Crystal record: Sm2AuAgSb4 (P-4m2)

This crystal was built from La2AuAgSb4 (P-4m2; itself made from LaAgSb2 by substitution) by replacing La by Sm.

Our DFT code relaxed the cell in PBEsol, with our DFT code's soft PAW datasets, plane waves to 420 eV, Gaussian smearing of 0.1 eV. That geometry also served for vdW-DF-cx+U (VASP; U = 6 eV on Sm f). A copy was also relaxed with the machine-learned potential PET-OMat-S.

Computing times, on virtual CPUs of a shared Intel Xeon (Granite Rapids) server
Method | k-points | One run
PBEsol (our DFT code) | 9×9×4 | 2 min on 8 CPUs
vdW-DF-cx+U (VASP) | 9×9×4 | not given
PET-OMat-S | n/a | under 1 s on 1 CPU
One run is the wall time to compute the 8-atom cell from scratch, at fixed geometry with those k-points, plus any analysis of its bands, orbitals and charges, which differs between methods.

PBEsol: Without U the 4f levels lie too near the Fermi level. vdW-DF-cx+U: An open 4f shell can settle in one of several states. Bulk Sm2AuAgSb4 was computed with parallel spins. At its relaxed geometry under PBEsol, the lower of two antiparallel starts ends about 35 meV per magnetic atom lower, so the moment, gap and stability given are not the ground state's.

The crystal is tetragonal (P-4m2). Its primitive cell in extended XYZ format, in Å:
8
Lattice="4.4001 0 0 0 4.4001 0 0 0 9.9874" pbc="T T T"
Ag 2.2 2.2 0
Sb 0 2.2 8.195
Sb 2.2 0 1.793
Sb 0 0 4.994
Sb 2.2 2.2 4.994
Sm 0 2.2 2.527
Sm 2.2 0 7.461
Au 0 0 0

Formation energy (eV/atom): PBEsol gives −0.687, PET-OMat-S gives −0.682
Spin moment per atom (μB): PBEsol gives 1.38, vdW-DF-cx+U gives 1.38
Volume per atom (Å³): PBEsol gives 24.17, PET-OMat-S gives 25.16
Bulk modulus (GPa): PET-OMat-S gives 66

It has no band gap in PBEsol. r2SCAN in our DFT code has no result, as it didn't converge within the allowed steps.

At 0 K, PET-OMat-S finds no imaginary vibration in a supercell of 32 atoms.